Relaxed structures: C

Sheets with different numbers of (0001) layers were taken from layered C, stacked as in the bulk. Each sheet stands free in vacuum, and its atoms and in-plane lattice relaxed.

A sheet of C (P63/mmc), 1 layer, relaxed in r2SCAN+rVV10 (our DFT code):
2
Lattice="2.4555 0 0 -1.2278 2.1265 0 0 0 13" pbc="T T F"
C 0 0 6.5
C 1.228 0.709 6.5

A sheet of C (P63/mmc), 2 layers, relaxed in r2SCAN+rVV10 (our DFT code):
4
Lattice="2.4554 0 0 -1.2277 2.1265 0 0 0 16.3817" pbc="T T F"
C 0 0 6.513
C 1.228 0.709 6.513
C 0 0 9.869
C 0 1.418 9.869

A sheet of C (P63/mmc), 3 layers, relaxed in r2SCAN+rVV10 (our DFT code):
6
Lattice="2.4555 0 0 -1.2277 2.1265 0 0 0 19.7635" pbc="T T F"
C 0 0 6.525
C 1.228 0.709 6.525
C 0 0 9.882
C 0 1.418 9.882
C 0 0 13.238
C 1.228 0.709 13.239

A sheet of C (P63/mmc), 5 layers, relaxed in r2SCAN+rVV10 (our DFT code):
10
Lattice="2.4557 0 0 -1.2279 2.1267 0 0 0 26.5269" pbc="T T F"
C 0 0 6.559
C 1.228 0.709 6.558
C 0 0 9.913
C 0 1.418 9.914
C 0 0 13.263
C 1.228 0.709 13.263
C 0 0 16.614
C 0 1.418 16.613
C 0 0 19.968
C 1.228 0.709 19.968

A sheet of C (P63/mmc), 5 layers, relaxed in rVV10 (our DFT code):
10
Lattice="2.4703 0 0 -1.2352 2.1394 0 0 0 26.5269" pbc="T T F"
C 0 0 6.497
C 1.235 0.713 6.496
C 0 0 9.887
C 0 1.426 9.887
C 0 0 13.263
C 1.235 0.713 13.263
C 0 0 16.64
C 0 1.426 16.64
C 0 0 20.03
C 1.235 0.713 20.031

A sheet of C (P63/mmc), 5 layers, relaxed in LDA (SIESTA) (doubtful: the pseudopotential, basis or grid may have caused an error):
10
Lattice="2.4745 0 0 -1.2372 2.143 0 0 0 26.5269" pbc="T T F"
C 0 0 6.918
C 1.237 0.714 6.916
C 0 0 10.095
C 0 1.429 10.095
C 0 0 13.263
C 1.237 0.714 13.263
C 0 0 16.432
C 0 1.429 16.432
C 0 0 19.609
C 1.237 0.714 19.611
